Relaxed structures: YLuAl2O6

In YLuAl2O6, every Al atom was replaced by Ti or La. Each began in the structure of YLuAl2O6, and the atoms and the lattice relaxed within its symmetry.

YLuAl2O6 (P-3m1), unstable to distortion according to a learned potential, relaxed in SG4 (VASP):
{"group": "P-3m1", "cell": {"a": 3.407, "c": 11.412}, "sites": [["Al", "2d", "1/3", "2/3", 0.2487], ["Lu", "1a", 0, 0, 0], ["O", "2c", 0, 0, 0.2487], ["O", "2d", "1/3", "2/3", 0.0898], ["O", "2d", "1/3", "2/3", 0.4078], ["Y", "1b", 0, 0, 0.5]]}

YLuAl2O6 (P-3m1), unstable to distortion according to a learned potential, relaxed in SCAN (VASP):
{"group": "P-3m1", "cell": {"a": 3.408, "c": 11.409}, "sites": [["Al", "2d", "1/3", "2/3", 0.2476], ["Lu", "1a", 0, 0, 0], ["O", "2c", 0, 0, 0.2476], ["O", "2d", "1/3", "2/3", 0.0896], ["O", "2d", "1/3", "2/3", 0.4064], ["Y", "1b", 0, 0, 0.5]]}

YLuTi2O6 (P-3m1), spin-polarized, unstable to distortion according to a learned potential, relaxed in r2SCAN (VASP):
{"group": "P-3m1", "cell": {"a": 3.467, "c": 12.051}, "sites": [["Lu", "1a", 0, 0, 0], ["O", "2c", 0, 0, 0.2481], ["O", "2d", "1/3", "2/3", 0.0835], ["O", "2d", "1/3", "2/3", 0.4133], ["Ti", "2d", "1/3", "2/3", 0.2483], ["Y", "1b", 0, 0, 0.5]]}

YLuTi2O6 (P-3m1), spin-polarized, unstable to distortion according to a learned potential, relaxed in PBEsol (VASP):
{"group": "P-3m1", "cell": {"a": 3.446, "c": 11.992}, "sites": [["Lu", "1a", 0, 0, 0], ["O", "2c", 0, 0, 0.2488], ["O", "2d", "1/3", "2/3", 0.0837], ["O", "2d", "1/3", "2/3", 0.4137], ["Ti", "2d", "1/3", "2/3", 0.2488], ["Y", "1b", 0, 0, 0.5]]}

YLuLa2O6 (P-3m1), unstable to distortion according to a learned potential, relaxed in PBEsol (VASP):
{"group": "P-3m1", "cell": {"a": 3.799, "c": 13.1}, "sites": [["La", "2d", "1/3", "2/3", 0.2377], ["Lu", "1a", 0, 0, 0], ["O", "2c", 0, 0, 0.2125], ["O", "2d", "1/3", "2/3", 0.0643], ["O", "2d", "1/3", "2/3", 0.4261], ["Y", "1b", 0, 0, 0.5]]}

YLuLa2O6 (P-3m1), unstable to distortion according to a learned potential, relaxed in SG4 (VASP):
{"group": "P-3m1", "cell": {"a": 3.8, "c": 13.112}, "sites": [["La", "2d", "1/3", "2/3", 0.238], ["Lu", "1a", 0, 0, 0], ["O", "2c", 0, 0, 0.2138], ["O", "2d", "1/3", "2/3", 0.0647], ["O", "2d", "1/3", "2/3", 0.4261], ["Y", "1b", 0, 0, 0.5]]}

YLuLa2O6 (P-3m1), unstable to distortion according to a learned potential, relaxed in SCAN (VASP):
{"group": "P-3m1", "cell": {"a": 3.807, "c": 13.214}, "sites": [["La", "2d", "1/3", "2/3", 0.2376], ["Lu", "1a", 0, 0, 0], ["O", "2c", 0, 0, 0.2139], ["O", "2d", "1/3", "2/3", 0.0643], ["O", "2d", "1/3", "2/3", 0.4257], ["Y", "1b", 0, 0, 0.5]]}

YLuTi2O6 (P-3m1), held on the lattice of YLuAl2O6, spin-polarized, relaxed in r2SCAN (VASP):
{"group": "P-3m1", "cell": {"a": 3.414, "c": 11.436}, "sites": [["Lu", "1a", 0, 0, 0], ["O", "2c", 0, 0, 0.2484], ["O", "2d", "1/3", "2/3", 0.0815], ["O", "2d", "1/3", "2/3", 0.4155], ["Ti", "2d", "1/3", "2/3", 0.2485], ["Y", "1b", 0, 0, 0.5]]}

YLuTi2O6 (P-3m1), held on the lattice of YLuAl2O6, spin-polarized, relaxed in PBEsol (VASP):
{"group": "P-3m1", "cell": {"a": 3.407, "c": 11.426}, "sites": [["Lu", "1a", 0, 0, 0], ["O", "2c", 0, 0, 0.2487], ["O", "2d", "1/3", "2/3", 0.0814], ["O", "2d", "1/3", "2/3", 0.4158], ["Ti", "2d", "1/3", "2/3", 0.2487], ["Y", "1b", 0, 0, 0.5]]}
